Relaxed structures: Sr2GeMnO6

Hydrostatic pressure was applied to Sr2GeMnO6. The atoms and the lattice relaxed at each pressure.

Sr2GeMnO6 (P-3m1), at 1.5 GPa, spin-polarized, not the ground state, relaxed in PBEsol:
{"group": "P-3m1", "cell": {"a": 5.405, "c": 4.81}, "sites": [["Ge", "1b", 0, 0, 0.5], ["Mn", "1a", 0, 0, 0], ["O", "6i", 0.1569, 0.3137, 0.2482], ["Sr", "2d", "1/3", "2/3", 0.7744]]}

Sr2GeMnO6 (P-3m1), at 3 GPa, spin-polarized, not the ground state, relaxed in PBEsol:
{"group": "P-3m1", "cell": {"a": 5.376, "c": 4.791}, "sites": [["Ge", "1b", 0, 0, 0.5], ["Mn", "1a", 0, 0, 0], ["O", "6i", 0.1577, 0.3154, 0.2484], ["Sr", "2d", "1/3", "2/3", 0.7724]]}

Sr2GeMnO6 (P-3m1), at 4.5 GPa, spin-polarized, not the ground state, relaxed in PBEsol:
{"group": "P-3m1", "cell": {"a": 5.35, "c": 4.774}, "sites": [["Ge", "1b", 0, 0, 0.5], ["Mn", "1a", 0, 0, 0], ["O", "6i", 0.1584, 0.3169, 0.2485], ["Sr", "2d", "1/3", "2/3", 0.7707]]}

Sr2GeMnO6 (P-3m1), at 6 GPa, spin-polarized, not the ground state, relaxed in PBEsol:
{"group": "P-3m1", "cell": {"a": 5.325, "c": 4.757}, "sites": [["Ge", "1b", 0, 0, 0.5], ["Mn", "1a", 0, 0, 0], ["O", "6i", 0.1591, 0.3183, 0.2487], ["Sr", "2d", "1/3", "2/3", 0.7693]]}
